Y3FeGa10 (Pmmm)

The starting structure is that of Ce3NiGa10 (Pmmm), with Ni replaced by Fe, and Ce replaced by Y.

Method
VASP relaxed the atoms and the lattice in PBE, with PBE PAW potentials (Fe_pv, Ga_d, Y_sv), a 520 eV cutoff, Gaussian smearing of 0.1 eV and 5×5×2 k-points along the computed cell's own vectors. The spins are collinear and spin–orbit coupling is left out, so no moment has an orbital part. An atom's moment is the part within a sphere round it, so the atoms' moments needn't add up to the cell's. In a test, such moments on V to Ni lay typically 0.2 to 0.4 μB from measured ordered moments. In a test, a search of spin orders like the one below ended with antiparallel spins for three in four known antiferromagnets, and with parallel ones for seven in eight ferromagnets.

Computing times, on virtual CPUs of a shared server
Method | k-points | Work | Runs | Total CPU time
PBE (VASP) | 5×5×2 | 1 cell of 28 atoms, relaxed | 10 | 22 h
A total includes any relaxation, mostly from another method's geometry, and further runs for band edges, spin states, other properties or references, whose cells and meshes can differ.

The PBE formation energy is against the pure elements, each relaxed by the same method, and has no fitted corrections. In a test on known compounds, such values lay typically 0.05 eV per atom from measured enthalpies, and over 0.18 in one case of ten. It doesn't show whether the crystal is stable against other compounds.

Results
Property | Method and value
Net spin moment of the 28-atom cell | PBE gives 0.00 μB
Formation energy | PBE gives −0.449 eV/atom
Volume | PBE gives 19.34 Å³ per atom

In PBE the state given has antiparallel spins that cancel, and no gap or one of under 0.1 eV. Its spins started with sizes of 3 μB on Fe. The cell was doubled to hold this order. The crystal was first relaxed from a start with parallel spins, and two other patterns of signs were then tried at that geometry. The lower lay 44 meV per atom of Fe below the first state, so it was relaxed in its turn and is the one given. The first had parallel spins, with a net moment of 2.18 μB for this cell. An order that wasn't tried may lie lower. The relaxation kept the symmetry of the atoms and their starting spins. Any distortions of under 0.02 Å were then averaged out.

Structure
The crystal is orthorhombic (Pmmm). Its 28-atom cell in extended XYZ format, in Å:
28
Lattice="-4.1244 -4.2142 0 -4.1244 4.2142 0 0 0 -15.5801" pbc="T T T"
Fe 0 0 0
Fe -4.124 0 0
Ga -2.062 -2.107 -12.596
Ga -2.062 -2.107 -2.984
Ga -2.062 -2.107 -10.193
Ga -2.062 -2.107 -5.387
Ga -6.187 0 -9.013
Ga -6.187 0 -6.567
Ga -6.187 0 -14.208
Ga -6.187 0 -1.372
Ga -4.124 -2.107 -14.239
Ga -4.124 -2.107 -1.341
Ga -2.062 2.107 -12.596
Ga -2.062 2.107 -2.984
Ga -2.062 2.107 -10.193
Ga -2.062 2.107 -5.387
Ga -2.062 0 -9.013
Ga -2.062 0 -6.567
Ga -2.062 0 -14.208
Ga -2.062 0 -1.372
Ga -4.124 2.107 -14.239
Ga -4.124 2.107 -1.341
Y -4.124 -2.107 -7.79
Y 0 0 -11.669
Y 0 0 -3.911
Y -4.124 2.107 -7.79
Y -4.124 0 -11.669
Y -4.124 0 -3.911

Spin moments in μB, in the same order of atoms:
PBE: 1.42 −1.42 0.00 0.00 0.00 0.00 0.00 0.00 0.00 0.00 0.00 0.00 0.00 0.00 0.00 0.00 0.00 0.00 0.00 0.00 0.00 0.00 0.00 −0.02 −0.02 0.00 0.02 0.02